Crystal record: ZnHg4SSe4 (Imm2)

This crystal was modelled from MgCd4SSe4 (Imm2; itself made from CdSe by substitution) by replacing Mg by Zn, then replacing Cd by Hg.

The geometry is from r2SCAN (our DFT code, 500 eV cutoff) under symmetry constraints. Single-point runs followed with the hybrid HSE06 (VASP). Values from PBEsol (our DFT code) and the machine-learned potential PET-MAD-S 1.6 follow a separate relaxation.

Computing times, on virtual CPUs of a shared AMD EPYC server
Method | k-points | One run
r2SCAN (our DFT code) | 6×6×6 | 2.9 min on 1 CPU
PBEsol (our DFT code) | 6×6×6 | 1.7 min on 1 CPU
SCAN (VASP) | 6×6×6 | not given
TASK (VASP) | 6×6×6 | not given
HSE06 (VASP) | 3×3×3 | not given
HISS (our DFT code) | 4×4×4 | 2.4 min on 4 CPUs
PET-MAD-S 1.6 | n/a | under 1 s on 1 CPU
One run is the wall time to compute the 10-atom cell from scratch, at fixed geometry with those k-points, plus any analysis of its bands, orbitals and charges, which differs between methods. Semilocal runs correct the energies, forces and stresses of HISS (our DFT code) for a coarse k-mesh, and a single run's time leaves them out.

Spin-orbit coupling is left out of the properties listed below, though the crystal holds Hg. The formation energy's elemental references include the S8 molecule.

Band gap (eV): r2SCAN gives 0.00, HSE06 gives 0.22, PBEsol gives 0.00
Formation energy (eV/atom): r2SCAN gives −0.364, PBEsol gives −0.295, PET-MAD-S 1.6 gives −0.373
Volume per atom (Å³): r2SCAN gives 27.32, PBEsol gives 26.69, PET-MAD-S 1.6 gives 27.46
Bulk modulus (GPa): PBEsol gives 56, PET-MAD-S 1.6 gives 51
Shear modulus (GPa): PBEsol gives 16, PET-MAD-S 1.6 gives 17
Debye temperature from elasticity (K): PBEsol gives 165, PET-MAD-S 1.6 gives 167

It has no band gap in r2SCAN. The hybrid HISS in our DFT code disagrees on the band gap, giving 0.57 eV.

At 0 K, r2SCAN finds no imaginary vibration at the zone centre.

Orthorhombic, Imm2 (No. 44), with a = 4.223 Å, b = 4.250 Å, c = 30.440 Å
Zn 2a (0, 0, 0.1962)
S 2b (1/2, 0, 0.1584)
Se 2b (0, 1/2, 0.4508), 2b (1/2, 0, 0.3447), 2b (0, 1/2, 0.2384), 2b (0, 1/2, 0.0569)
Hg 2a (0, 0, 0.0042), 2a (0, 0, 0.3981), 2a (0, 0, 0.7919), 2a (0, 0, 0.6103)

Zn has 2 S at 2.40 and 2 Se at 2.48 Å.